Monoclinic Ga4AlNSb4 from first principles

This crystal was modelled from Ga4AlPSb4 (Cm; itself made from GaSb by substitution) by replacing P by N.

VASP relaxed the cell in PBE, with PBE PAW potentials (N, Al, Ga_d, Sb), a 520 eV cutoff, Gaussian smearing of 0.1 eV. A copy was also relaxed with the machine-learned potential PET-MAD-S 1.6.

Computing times, on virtual CPUs of a shared server
Method | k-points | One run
PBE (VASP) | 8×8×8 | 3 min on 12 CPUs
PET-MAD-S 1.6 | n/a | under 1 s on 1 CPU
One run is the wall time to compute the 10-atom cell from scratch, at fixed geometry with those k-points, plus any analysis of its bands, orbitals and charges, which differs between methods.

A machine-learned potential finds that this structure, once disturbed, distorts and gains at least 24 meV per atom. The density of states is a broadened average over interpolated bands, and can be 20% or more from the value at the Fermi level itself.

data_Ga4AlNSb4
_symmetry_space_group_name_H-M 'Cm'
_symmetry_Int_Tables_number 8
_cell_length_a 13.722
_cell_length_b 4.201
_cell_length_c 10.222
_cell_angle_alpha 90
_cell_angle_beta 120.11
_cell_angle_gamma 90
loop_
_atom_site_label
_atom_site_fract_x
_atom_site_fract_y
_atom_site_fract_z
Al1 0.3889 0 0.6066
N1 0.0016 0 0.2483
Ga1 0.0093 0 0.0605
Ga2 0.8442 0 0.2058
Ga3 0.1913 0 0.7912
Ga4 0.5678 0 0.3429
Sb1 0.4091 0 0.8806
Sb2 0.7901 0 0.4301
Sb3 0.2105 0 0.0637
Sb4 0.5871 0 0.6202

At 0 K, PET-MAD-S 1.6 finds it unstable, with imaginary vibration at the zone centre (down to 103i cm⁻¹).

Property | Method and value
Formation energy (eV/atom) | PBE gives −0.032, PET-MAD-S 1.6 gives −0.096
Volume per atom (Å³) | PBE gives 25.48, PET-MAD-S 1.6 gives 24.66
Density of states at E_F (states/eV per atom) | PBE gives 0.10

It has no band gap in PBE, and the states at the Fermi level are mainly Sb p and Ga p.